Relaxed structures: Mg3ZnO4

The amount of F in Mg3ZnO4 was varied, by putting it in place of one O atom (site 1 of 4) in cells of 64, 32 and 16 atoms. In each cell the atoms and the lattice relaxed.

Mg3ZnO4 (P4/nmm), relaxed in LDA (VASP):
{"group": "P4/nmm", "origin": 2, "cell": {"a": 2.957, "c": 16.7}, "sites": [["Mg", "2c", 0.25, 0.25, 0.4381], ["Mg", "2c", 0.25, 0.25, 0.6875], ["Mg", "2c", 0.25, 0.25, 0.9366], ["O", "2c", 0.25, 0.25, 0.0614], ["O", "2c", 0.25, 0.25, 0.3141], ["O", "2c", 0.25, 0.25, 0.5623], ["O", "2c", 0.25, 0.25, 0.8121], ["Zn", "2c", 0.25, 0.25, 0.1878]]}

Mg3ZnO4 (P4/nmm), relaxed in vdW-DF3-opt2 (Quantum ESPRESSO):
{"group": "P4/nmm", "origin": 2, "cell": {"a": 3.003, "c": 16.965}, "sites": [["Mg", "2c", 0.25, 0.25, 0.4381], ["Mg", "2c", 0.25, 0.25, 0.6874], ["Mg", "2c", 0.25, 0.25, 0.9365], ["O", "2c", 0.25, 0.25, 0.0613], ["O", "2c", 0.25, 0.25, 0.3144], ["O", "2c", 0.25, 0.25, 0.5622], ["O", "2c", 0.25, 0.25, 0.812], ["Zn", "2c", 0.25, 0.25, 0.1879]]}

Mg3ZnO4 (P4/nmm), relaxed in r2SCAN+D3(BJ) (our DFT code):
{"group": "P4/nmm", "origin": 2, "cell": {"a": 2.973, "c": 16.801}, "sites": [["Mg", "2c", 0.25, 0.25, 0.4381], ["Mg", "2c", 0.25, 0.25, 0.6873], ["Mg", "2c", 0.25, 0.25, 0.9367], ["O", "2c", 0.25, 0.25, 0.0615], ["O", "2c", 0.25, 0.25, 0.3142], ["O", "2c", 0.25, 0.25, 0.5623], ["O", "2c", 0.25, 0.25, 0.8121], ["Zn", "2c", 0.25, 0.25, 0.1879]]}

F substituting for O (site 1 of 4) in Mg3ZnO4 (P4/nmm), 3.12% F, relaxed in r2SCAN (our DFT code):
{"group": "I4mm", "cell": {"a": 5.989, "c": 34.074}, "sites": [["F", "2a", 0, 0, 0.473], ["Mg", "2a", 0, 0, 0.033], ["Mg", "2a", 0, 0, 0.1569], ["Mg", "2a", 0, 0, 0.2801], ["Mg", "2a", 0, 0, 0.5355], ["Mg", "2a", 0, 0, 0.6569], ["Mg", "2a", 0, 0, 0.7801], ["Mg", "4b", 0, 0.5, 0.0321], ["Mg", "4b", 0, 0.5, 0.1567], ["Mg", "4b", 0, 0.5, 0.2803], ["Mg", "8c", 0.2409, 0.2409, 0.9684], ["Mg", "8c", 0.249, 0.249, 0.8425], ["Mg", "8c", 0.25, 0.25, 0.219], ["O", "2a", 0, 0, 0.0941], ["O", "2a", 0, 0, 0.219], ["O", "2a", 0, 0, 0.3411], ["O", "2a", 0, 0, 0.5951], ["O", "2a", 0, 0, 0.719], ["O", "2a", 0, 0, 0.842], ["O", "2a", 0, 0, 0.9701], ["O", "4b", 0, 0.5, 0.0941], ["O", "4b", 0, 0.5, 0.219], ["O", "4b", 0, 0.5, 0.3422], ["O", "4b", 0, 0.5, 0.4696], ["O", "8c", 0.2476, 0.2476, 0.4066], ["O", "8c", 0.2482, 0.2482, 0.5299], ["O", "8c", 0.2498, 0.2498, 0.1578], ["O", "8c", 0.2498, 0.2498, 0.7807], ["Zn", "2a", 0, 0, 0.4008], ["Zn", "2a", 0, 0, 0.9043], ["Zn", "4b", 0, 0.5, 0.4056], ["Zn", "8c", 0.2493, 0.2493, 0.095]]}

F substituting for O (site 1 of 4) in Mg3ZnO4 (P4/nmm), 3.12% F, relaxed in PBEsol (our DFT code):
{"group": "I4mm", "cell": {"a": 5.998, "c": 34.117}, "sites": [["F", "2a", 0, 0, 0.4729], ["Mg", "2a", 0, 0, 0.033], ["Mg", "2a", 0, 0, 0.1567], ["Mg", "2a", 0, 0, 0.2801], ["Mg", "2a", 0, 0, 0.5356], ["Mg", "2a", 0, 0, 0.6567], ["Mg", "2a", 0, 0, 0.7802], ["Mg", "4b", 0, 0.5, 0.0322], ["Mg", "4b", 0, 0.5, 0.1565], ["Mg", "4b", 0, 0.5, 0.2804], ["Mg", "8c", 0.241, 0.241, 0.9683], ["Mg", "8c", 0.249, 0.249, 0.8428], ["Mg", "8c", 0.25, 0.25, 0.719], ["O", "2a", 0, 0, 0.0941], ["O", "2a", 0, 0, 0.219], ["O", "2a", 0, 0, 0.3412], ["O", "2a", 0, 0, 0.5951], ["O", "2a", 0, 0, 0.7189], ["O", "2a", 0, 0, 0.8423], ["O", "2a", 0, 0, 0.9699], ["O", "4b", 0, 0.5, 0.094], ["O", "4b", 0, 0.5, 0.219], ["O", "4b", 0, 0.5, 0.3425], ["O", "4b", 0, 0.5, 0.4694], ["O", "8c", 0.2471, 0.2471, 0.4067], ["O", "8c", 0.2482, 0.2482, 0.5298], ["O", "8c", 0.2497, 0.2497, 0.7809], ["O", "8c", 0.2497, 0.2497, 0.1576], ["Zn", "2a", 0, 0, 0.4007], ["Zn", "2a", 0, 0, 0.9044], ["Zn", "4b", 0, 0.5, 0.4056], ["Zn", "8c", 0.2493, 0.2493, 0.095]]}

F substituting for O (site 1 of 4) in Mg3ZnO4 (P4/nmm), 3.12% F, relaxed in r2SCAN+D3(BJ) (our DFT code):
{"group": "I4mm", "cell": {"a": 5.962, "c": 33.91}, "sites": [["F", "2a", 0, 0, 0.4733], ["Mg", "2a", 0, 0, 0.0329], ["Mg", "2a", 0, 0, 0.1569], ["Mg", "2a", 0, 0, 0.2801], ["Mg", "2a", 0, 0, 0.5355], ["Mg", "2a", 0, 0, 0.6569], ["Mg", "2a", 0, 0, 0.7801], ["Mg", "4b", 0, 0.5, 0.0322], ["Mg", "4b", 0, 0.5, 0.1567], ["Mg", "4b", 0, 0.5, 0.2803], ["Mg", "8c", 0.2411, 0.2411, 0.9684], ["Mg", "8c", 0.249, 0.249, 0.8425], ["Mg", "8c", 0.25, 0.25, 0.219], ["O", "2a", 0, 0, 0.0942], ["O", "2a", 0, 0, 0.2189], ["O", "2a", 0, 0, 0.341], ["O", "2a", 0, 0, 0.5951], ["O", "2a", 0, 0, 0.7189], ["O", "2a", 0, 0, 0.8418], ["O", "2a", 0, 0, 0.9703], ["O", "4b", 0, 0.5, 0.0941], ["O", "4b", 0, 0.5, 0.2189], ["O", "4b", 0, 0.5, 0.3421], ["O", "4b", 0, 0.5, 0.4697], ["O", "8c", 0.2478, 0.2478, 0.4066], ["O", "8c", 0.2481, 0.2481, 0.53], ["O", "8c", 0.2498, 0.2498, 0.1577], ["O", "8c", 0.2498, 0.2498, 0.7807], ["Zn", "2a", 0, 0, 0.4009], ["Zn", "2a", 0, 0, 0.9043], ["Zn", "4b", 0, 0.5, 0.4055], ["Zn", "8c", 0.2493, 0.2493, 0.095]]}

F substituting for O (site 1 of 4) in Mg3ZnO4 (P4/nmm), 3.12% F, relaxed in HSE06 (our DFT code):
{"group": "I4mm", "cell": {"a": 5.99, "c": 34.076}, "sites": [["F", "2a", 0, 0, 0.4731], ["Mg", "2a", 0, 0, 0.033], ["Mg", "2a", 0, 0, 0.157], ["Mg", "2a", 0, 0, 0.28], ["Mg", "2a", 0, 0, 0.5355], ["Mg", "2a", 0, 0, 0.657], ["Mg", "2a", 0, 0, 0.78], ["Mg", "4b", 0, 0.5, 0.0321], ["Mg", "4b", 0, 0.5, 0.1569], ["Mg", "4b", 0, 0.5, 0.2803], ["Mg", "8c", 0.2405, 0.2405, 0.9685], ["Mg", "8c", 0.2489, 0.2489, 0.8423], ["Mg", "8c", 0.25, 0.25, 0.719], ["O", "2a", 0, 0, 0.0942], ["O", "2a", 0, 0, 0.219], ["O", "2a", 0, 0, 0.341], ["O", "2a", 0, 0, 0.5951], ["O", "2a", 0, 0, 0.7189], ["O", "2a", 0, 0, 0.8418], ["O", "2a", 0, 0, 0.9703], ["O", "4b", 0, 0.5, 0.0942], ["O", "4b", 0, 0.5, 0.219], ["O", "4b", 0, 0.5, 0.342], ["O", "4b", 0, 0.5, 0.4697], ["O", "8c", 0.2478, 0.2478, 0.4066], ["O", "8c", 0.2482, 0.2482, 0.53], ["O", "8c", 0.2498, 0.2498, 0.1578], ["O", "8c", 0.2498, 0.2498, 0.7806], ["Zn", "2a", 0, 0, 0.4007], ["Zn", "2a", 0, 0, 0.9041], ["Zn", "4b", 0, 0.5, 0.4055], ["Zn", "8c", 0.2493, 0.2493, 0.095]]}

F substituting for O (site 1 of 4) in Mg3ZnO4 (P4/nmm), 6.25% F, relaxed in r2SCAN (our DFT code):
32
Lattice="-3.0018 3.0018 0 -3.0018 -3.0018 0 3.0018 0 17.1685" pbc="T T T"
O -3.002 -1.501 1.003
O -3.002 1.501 1.003
Mg -4.503 0 1.112
Mg -1.501 0 1.257
O -4.503 0 3.238
Zn -3.002 -1.501 3.299
O -1.501 0 3.279
Zn -3.002 1.501 3.299
O -3.002 -1.501 5.435
Mg -4.503 0 5.396
Mg -1.501 0 5.409
O -3.002 1.501 5.435
Mg -3.002 -1.501 7.521
O -4.503 0 7.516
O -1.501 0 7.52
Mg -3.002 1.501 7.521
O 0 -1.501 9.62
Mg -1.501 0 9.61
Mg 1.501 0 9.595
O 0 1.501 9.62
Mg 0 -1.501 11.728
O -1.501 0 11.718
O 1.501 0 11.675
Mg 0 1.501 11.728
Zn 1.501 0 13.732
Zn -1.501 0 13.896
O 0 -1.501 13.97
O 0 1.501 13.97
Mg 0 -1.501 16.065
O -1.501 0 16.134
Mg 0 1.501 16.065
F 1.501 0 16.327

F substituting for O (site 1 of 4) in Mg3ZnO4 (P4/nmm), 6.25% F, relaxed in PBEsol (our DFT code):
32
Lattice="-3.0066 3.0066 0 -3.0066 -3.0066 0 3.0066 0 17.1917" pbc="T T T"
O -3.007 -1.503 1.006
O -3.007 1.503 1.006
Mg -4.51 0 1.118
Mg -1.503 0 1.262
O -4.51 0 3.24
Zn -3.007 -1.503 3.302
O -1.503 0 3.286
Zn -3.007 1.503 3.302
O -3.007 -1.503 5.437
Mg -4.51 0 5.396
Mg -1.503 0 5.41
O -3.007 1.503 5.437
Mg -3.007 -1.503 7.529
O -4.51 0 7.524
O -1.503 0 7.529
Mg -3.007 1.503 7.529
O 0 -1.503 9.637
Mg -1.503 0 9.625
Mg 1.503 0 9.61
O 0 1.503 9.637
O -1.503 0 11.742
O 1.503 0 11.697
Mg 0 -1.503 11.752
Mg 0 1.503 11.752
Zn 1.503 0 13.748
Zn -1.503 0 13.916
O 0 -1.503 13.99
O 0 1.503 13.99
Mg 0 -1.503 16.084
Mg 0 1.503 16.084
O -1.503 0 16.15
F 1.503 0 16.341

F substituting for O (site 1 of 4) in Mg3ZnO4 (P4/nmm), 6.25% F, relaxed in r2SCAN+D3(BJ) (our DFT code):
32
Lattice="-2.9884 2.9884 0 -2.9884 -2.9884 0 2.9884 0 17.0849" pbc="T T T"
O -2.988 -1.494 1
O -2.988 1.494 1
Mg -4.483 0 1.107
Mg -1.494 0 1.25
O -4.483 0 3.223
Zn -2.988 -1.494 3.282
O -1.494 0 3.265
Zn -2.988 1.494 3.282
O -2.988 -1.494 5.409
Mg -4.483 0 5.37
Mg -1.494 0 5.382
O -2.988 1.494 5.409
Mg -2.988 -1.494 7.484
O -4.483 0 7.479
O -1.494 0 7.484
Mg -2.988 1.494 7.484
Mg 1.494 0 9.548
O 0 -1.494 9.573
Mg -1.494 0 9.563
O 0 1.494 9.573
O 1.494 0 11.618
Mg 0 -1.494 11.672
O -1.494 0 11.662
Mg 0 1.494 11.672
Zn 1.494 0 13.669
Zn -1.494 0 13.825
O 0 -1.494 13.9
O 0 1.494 13.9
Mg 0 -1.494 15.985
Mg 0 1.494 15.985
O -1.494 0 16.055
F 1.494 0 16.25

F substituting for O (site 1 of 4) in Mg3ZnO4 (P4/nmm), 6.25% F, relaxed in HSE06 (our DFT code):
32
Lattice="-2.9994 2.9994 0 -2.9994 -2.9994 0 2.9994 0 17.2446" pbc="T T T"
O -2.999 -1.5 0.955
O -2.999 1.5 0.955
Mg -4.499 0 1.112
Mg -1.5 0 1.259
Zn -2.999 -1.5 3.338
O -4.499 0 3.254
O -1.5 0 3.294
Zn -2.999 1.5 3.338
Mg -4.499 0 5.44
O -2.999 -1.5 5.494
Mg -1.5 0 5.45
O -2.999 1.5 5.494
Mg -2.999 -1.5 7.565
O -4.499 0 7.575
O -1.5 0 7.58
Mg -2.999 1.5 7.565
Mg 1.5 0 9.638
O 0 -1.5 9.679
Mg -1.5 0 9.653
O 0 1.5 9.679
O 1.5 0 11.734
Mg 0 -1.5 11.766
O -1.5 0 11.78
Mg 0 1.5 11.766
Zn 1.5 0 13.773
O 0 -1.5 14.028
Zn -1.5 0 13.963
O 0 1.5 14.028
Mg 0 -1.5 16.138
Mg 0 1.5 16.138
O -1.5 0 16.158
F 1.5 0 16.324

F substituting for O (site 1 of 4) in Mg3ZnO4 (P4/nmm), 12.5% F, relaxed in r2SCAN (our DFT code):
16
Lattice="3.025 0 0 0 3.025 0 0 0 17.3027" pbc="T T T"
O 0 1.512 1.007
Mg 1.512 0 1.287
O 1.512 0 3.333
Zn 0 1.512 3.385
Mg 1.512 0 5.475
O 0 1.512 5.508
O 1.512 0 7.58
Mg 0 1.512 7.584
Mg 1.512 0 9.656
O 0 1.512 9.672
O 1.512 0 11.737
Mg 0 1.512 11.767
Zn 1.512 0 13.828
O 0 1.512 13.945
Mg 0 1.512 16.126
F 1.512 0 16.533

F substituting for O (site 1 of 4) in Mg3ZnO4 (P4/nmm), 12.5% F, relaxed in PBEsol (our DFT code):
16
Lattice="3.0306 0 0 0 3.0306 0 0 0 17.3531" pbc="T T T"
O 0 1.515 0.93
Mg 1.515 0 1.279
O 1.515 0 3.334
Zn 0 1.515 3.41
Mg 1.515 0 5.488
O 0 1.515 5.54
O 1.515 0 7.617
Mg 0 1.515 7.61
Mg 1.515 0 9.687
O 0 1.515 9.718
O 1.515 0 11.785
Mg 0 1.515 11.812
Zn 1.515 0 13.859
O 0 1.515 14.079
Mg 0 1.515 16.19
F 1.515 0 16.487

F substituting for O (site 1 of 4) in Mg3ZnO4 (P4/nmm), 12.5% F, relaxed in LDA (VASP):
16
Lattice="2.9919 0 0 0 2.9919 0 0 0 17.1142" pbc="T T T"
O 0 1.496 1
Mg 1.496 0 1.272
O 1.496 0 3.297
Zn 0 1.496 3.34
Mg 1.496 0 5.408
O 0 1.496 5.445
O 1.496 0 7.497
Mg 0 1.496 7.499
Mg 1.496 0 9.551
O 0 1.496 9.569
O 1.496 0 11.613
Mg 0 1.496 11.644
Zn 1.496 0 13.679
O 0 1.496 13.807
Mg 0 1.496 15.948
F 1.496 0 16.345

F substituting for O (site 1 of 4) in Mg3ZnO4 (P4/nmm), 12.5% F, relaxed in vdW-DF3-opt2 (Quantum ESPRESSO):
16
Lattice="3.0421 0 0 0 3.0421 0 0 0 17.4146" pbc="T T T"
O 0 1.521 0.928
Mg 1.521 0 1.281
O 1.521 0 3.343
Zn 0 1.521 3.422
Mg 1.521 0 5.513
O 0 1.521 5.567
O 1.521 0 7.644
Mg 0 1.521 7.64
Mg 1.521 0 9.718
O 0 1.521 9.748
O 1.521 0 11.817
Mg 0 1.521 11.848
Zn 1.521 0 13.913
O 0 1.521 14.145
Mg 0 1.521 16.248
F 1.521 0 16.541

F substituting for O (site 1 of 4) in Mg3ZnO4 (P4/nmm), 12.5% F, relaxed in r2SCAN+D3(BJ) (our DFT code):
16
Lattice="3.01 0 0 0 3.01 0 0 0 17.233" pbc="T T T"
O 0 1.505 1.005
Mg 1.505 0 1.283
O 1.505 0 3.321
Zn 0 1.505 3.369
Mg 1.505 0 5.453
O 0 1.505 5.487
O 1.505 0 7.55
Mg 0 1.505 7.553
Mg 1.505 0 9.617
O 0 1.505 9.633
O 1.505 0 11.69
Mg 0 1.505 11.719
Zn 1.505 0 13.775
O 0 1.505 13.888
Mg 0 1.505 16.056
F 1.505 0 16.465
